Relaxed structures: In5Al2P7

In In5Al2P7, every P atom was replaced by As or Sb. Each began in the structure of In5Al2P7, and the atoms and the lattice relaxed within its symmetry.

In5Al2As7 (R3m), relaxed in PBEsol:
{"group": "R3m", "cell": {"a": 4.22, "c": 72.374}, "sites": [["Al", "3a", 0, 0, 0.286], ["Al", "3a", 0, 0, 0.4281], ["As", "3a", 0, 0, 0.0356], ["As", "3a", 0, 0, 0.1777], ["As", "3a", 0, 0, 0.3199], ["As", "3a", 0, 0, 0.462], ["As", "3a", 0, 0, 0.6095], ["As", "3a", 0, 0, 0.7516], ["As", "3a", 0, 0, 0.8935], ["In", "3a", 0, 0, 0.1415], ["In", "3a", 0, 0, 0.573], ["In", "3a", 0, 0, 0.7151], ["In", "3a", 0, 0, 0.8572], ["In", "3a", 0, 0, 0.9993]]}

In5Al2Sb7 (R3m), relaxed in r2SCAN:
{"group": "R3m", "cell": {"a": 4.559, "c": 78.151}, "sites": [["Al", "3a", 0, 0, 0.286], ["Al", "3a", 0, 0, 0.4282], ["In", "3a", 0, 0, 0.1417], ["In", "3a", 0, 0, 0.5727], ["In", "3a", 0, 0, 0.715], ["In", "3a", 0, 0, 0.8572], ["In", "3a", 0, 0, 0.9995], ["Sb", "3a", 0, 0, 0.0356], ["Sb", "3a", 0, 0, 0.1779], ["Sb", "3a", 0, 0, 0.3201], ["Sb", "3a", 0, 0, 0.4624], ["Sb", "3a", 0, 0, 0.6091], ["Sb", "3a", 0, 0, 0.7513], ["Sb", "3a", 0, 0, 0.8934]]}

In5Al2Sb7 (R3m), relaxed in PBEsol:
{"group": "R3m", "cell": {"a": 4.539, "c": 77.676}, "sites": [["Al", "3a", 0, 0, 0.5719], ["Al", "3a", 0, 0, 0.7141], ["In", "3a", 0, 0, 0.0005], ["In", "3a", 0, 0, 0.1428], ["In", "3a", 0, 0, 0.285], ["In", "3a", 0, 0, 0.4273], ["In", "3a", 0, 0, 0.8583], ["Sb", "3a", 0, 0, 0.1066], ["Sb", "3a", 0, 0, 0.2487], ["Sb", "3a", 0, 0, 0.3909], ["Sb", "3a", 0, 0, 0.5376], ["Sb", "3a", 0, 0, 0.6798], ["Sb", "3a", 0, 0, 0.8221], ["Sb", "3a", 0, 0, 0.9643]]}

In5Al2As7 (R3m), held on the lattice of In5Al2P7, relaxed in r2SCAN:
{"group": "R3m", "cell": {"a": 4.087, "c": 70.22}, "sites": [["Al", "3a", 0, 0, 0.2858], ["Al", "3a", 0, 0, 0.4279], ["As", "3a", 0, 0, 0.0356], ["As", "3a", 0, 0, 0.1776], ["As", "3a", 0, 0, 0.3196], ["As", "3a", 0, 0, 0.4617], ["As", "3a", 0, 0, 0.6098], ["As", "3a", 0, 0, 0.7518], ["As", "3a", 0, 0, 0.8935], ["In", "3a", 0, 0, 0.1414], ["In", "3a", 0, 0, 0.5733], ["In", "3a", 0, 0, 0.7153], ["In", "3a", 0, 0, 0.8573], ["In", "3a", 0, 0, 0.9994]]}

In5Al2As7 (R3m), held on the lattice of In5Al2P7, relaxed in PBEsol:
{"group": "R3m", "cell": {"a": 4.073, "c": 69.884}, "sites": [["Al", "3a", 0, 0, 0.2857], ["Al", "3a", 0, 0, 0.4278], ["As", "3a", 0, 0, 0.0356], ["As", "3a", 0, 0, 0.1776], ["As", "3a", 0, 0, 0.3197], ["As", "3a", 0, 0, 0.4617], ["As", "3a", 0, 0, 0.6098], ["As", "3a", 0, 0, 0.7519], ["As", "3a", 0, 0, 0.8935], ["In", "3a", 0, 0, 0.1414], ["In", "3a", 0, 0, 0.5733], ["In", "3a", 0, 0, 0.7153], ["In", "3a", 0, 0, 0.8573], ["In", "3a", 0, 0, 0.9994]]}
